Cubic RhAgCu4 from first principles

This crystal was derived from RhAuCu4 (F-43m) by replacing Au by Ag.

The geometry is from r2SCAN (our DFT code, 500 eV cutoff) under symmetry constraints. Values from the hybrid HSE06 (our DFT code) follow a separate relaxation.

Computing times, on virtual CPUs of a shared AMD EPYC server
Method | k-points | One run
r2SCAN (our DFT code) | 9×9×9 | 35 s on 1 CPU
LAK (VASP) | 9×9×9 | not given
MS-B86bl (VASP) | 9×9×9 | not given
HSE06 (our DFT code) | 7×7×7 | 38 s on 4 CPUs
HISS (our DFT code) | 7×7×7 | 39 s on 4 CPUs
One run is the wall time to compute the 6-atom cell from scratch, at fixed geometry with those k-points, plus any analysis of its bands, orbitals and charges, which differs between methods.

The plasma energy is the unscreened one, from the bands' slopes on the Fermi surface, which was sampled on a fine grid of its own, and not on the k-mesh. It is not the plasmon's energy, which is shifted by transitions between bands. Among metals that have been measured, Drude fits to optical data mostly come within 10% of such values for simple and noble metals. They are up to about 40% lower for transition metals and their compounds, and lower still for strongly correlated ones. The resistivity is only the part that phonons cause in a perfect, ordered crystal, by the Boltzmann equation with harmonic phonons and no thermal expansion. In tests, half of 74 compounds measured 1.1 to 2 times r2SCAN's value, or 1.2 to 2.1 times PBEsol's, in part from their defects. A quarter measured more, carbides often several times as much, and a few about a third less than was computed. HSE06 tends to make a metal's bands too wide and its moments too large, so a GGA is often nearer to measurement.

The crystal is cubic (F-43m). Its primitive cell in extended XYZ format, in Å:
6
Lattice="0 3.3745 3.3745 3.3745 0 3.3745 3.3745 3.3745 0" pbc="T T T"
Cu 4.22 2.529 4.22
Cu 4.22 4.22 2.529
Cu 2.529 2.529 2.529
Cu 2.529 4.22 4.22
Rh 0 0 0
Ag 5.062 5.062 5.062

At 0 K, r2SCAN finds no imaginary vibration in a supercell of 162 atoms. In r2SCAN it is unstable against its elements.

Property | Method and value
Formation energy (eV/atom) | r2SCAN gives 0.104, HSE06 gives 0.103
Volume per atom (Å³) | r2SCAN gives 12.81, HSE06 gives 13.15
Resistivity from phonons at 300 K (mean over directions), in μΩ cm | r2SCAN gives 7.4
Drude plasma energy (mean over directions), in eV | r2SCAN gives 5.05

It has no band gap in r2SCAN. It has none in HSE06 or HISS either.